Relaxed structures: WMoN2

Biaxial strain was applied to WMoN2 in the (11-20) plane. Positive strain is tensile. The atoms and the rest of the lattice relaxed, so that the only stress is the imposed one.

WMoN2 (P-3m1), -2% biaxial strain in the (11-20) plane, relaxed in PBEsol (Quantum ESPRESSO):
{"group": "C2/m", "cell": {"a": 4.802, "b": 2.877, "c": 5.575, "beta": 90.0}, "sites": [["Mo", "2a", 0, 0, 0], ["N", "4i", 0.1613, 0.5, 0.2505], ["W", "2c", 0, 0, 0.5]]}

WMoN2 (P-3m1), -1% biaxial strain in the (11-20) plane, relaxed in PBEsol (Quantum ESPRESSO):
{"group": "C2/m", "cell": {"a": 4.851, "b": 2.852, "c": 5.632, "beta": 90.0}, "sites": [["Mo", "2a", 0, 0, 0], ["N", "4i", 0.1641, 0.5, 0.2507], ["W", "2c", 0, 0, 0.5]]}

WMoN2 (P-3m1), +1% biaxial strain in the (11-20) plane, relaxed in PBEsol (Quantum ESPRESSO):
{"group": "C2/m", "cell": {"a": 4.949, "b": 2.808, "c": 5.745, "beta": 90.0}, "sites": [["Mo", "2a", 0, 0, 0], ["N", "4i", 0.169, 0.5, 0.251], ["W", "2c", 0, 0, 0.5]]}

WMoN2 (P-3m1), +2% biaxial strain in the (11-20) plane, relaxed in PBEsol (Quantum ESPRESSO):
{"group": "C2/m", "cell": {"a": 4.998, "b": 2.789, "c": 5.802, "beta": 90.0}, "sites": [["Mo", "2a", 0, 0, 0], ["N", "4i", 0.1711, 0.5, 0.2511], ["W", "2c", 0, 0, 0.5]]}

WMoN2 (P-3m1), +2% biaxial strain in the (11-20) plane, other dimensions held, relaxed in PBEsol (Quantum ESPRESSO):
{"group": "C2/m", "cell": {"a": 4.998, "b": 2.829, "c": 5.802, "beta": 90.0}, "sites": [["Mo", "2a", 0, 0, 0], ["N", "4i", 0.1691, 0.5, 0.2514], ["W", "2c", 0, 0, 0.5]]}
